Relaxed structures: Sc4InN5

The amount of Hf in Sc4InN5 was varied, by putting it in place of one Sc atom (site 2 of 2) in cells of 20 and 10 atoms. In each cell the atoms and the lattice relaxed.

Hf substituting for Sc (site 2 of 2) in Sc4InN5 (Immm), 12.5% Hf, relaxed in r2SCAN (VASP):
20
Lattice="0 4.5347 -3.2153 0 -4.5345 -3.2151 -8.0366 -2.2674 1.6077" pbc="T T T"
N -1.676 -0.005 -4.823
N -6.327 -2.267 -3.195
N -3.23 -2.267 -3.19
Sc -6.419 0 -3.215
Sc -3.216 0 -3.215
In -0.029 0 -3.215
N -3.23 2.267 -3.24
N -8.035 -4.54 -1.608
N -4.835 -4.496 -1.607
Hf -4.801 -2.267 -1.608
Sc -1.61 -2.267 -1.608
N -8.035 0.005 -1.607
N -4.835 -0.038 -1.608
N -1.676 0.005 -1.607
Sc -4.81 2.267 -1.608
Sc -1.627 2.267 -1.608
N -6.327 -2.267 -0.02
Sc -6.423 0 0
Sc -3.214 0 0
In -0.009 0 0

Hf substituting for Sc (site 2 of 2) in Sc4InN5 (Immm), 12.5% Hf, relaxed in PBEsol (VASP):
20
Lattice="0 4.5042 -3.1941 0 -4.5039 -3.1937 -7.9831 -2.2521 1.597" pbc="T T T"
N -1.678 -0.005 -4.792
N -6.279 -2.252 -3.178
N -3.202 -2.252 -3.172
Sc -6.374 0 -3.194
Sc -3.196 0 -3.194
In -0.031 0 -3.194
N -3.202 2.252 -3.215
N -7.981 -4.507 -1.598
N -4.804 -4.472 -1.596
Hf -4.768 -2.252 -1.597
Sc -1.6 -2.252 -1.597
N -7.981 0.003 -1.596
N -4.804 -0.032 -1.597
N -1.678 0.005 -1.596
Sc -4.776 2.252 -1.597
Sc -1.619 2.252 -1.597
N -6.279 -2.252 -0.015
Sc -6.378 0 0
Sc -3.194 0 0
In -0.009 0 0

Hf substituting for Sc (site 2 of 2) in Sc4InN5 (Immm), 25% Hf, relaxed in r2SCAN (VASP):
10
Lattice="0 0 3.2132 0 4.5195 0 -8.0619 -2.2597 -1.6066" pbc="T T T"
Sc -6.452 0 0
Sc -3.225 0 0
In -0.041 0 0
N -6.339 2.26 0
N -3.259 2.26 0
N -8.05 0 1.607
N -4.841 0 1.607
N -1.669 0 1.607
Hf -4.806 2.26 1.607
Sc -1.628 2.26 1.607

Hf substituting for Sc (site 2 of 2) in Sc4InN5 (Immm), 25% Hf, relaxed in PBEsol (VASP):
10
Lattice="0 0 3.1926 0 4.4915 0 -8.0106 -2.2457 -1.5963" pbc="T T T"
Sc -6.41 0 0
Sc -3.205 0 0
In -0.042 0 0
N -6.296 2.246 0
N -3.226 2.246 0
N -7.999 0 1.596
N -4.811 0 1.596
N -1.672 0 1.596
Hf -4.774 2.246 1.596
Sc -1.618 2.246 1.596
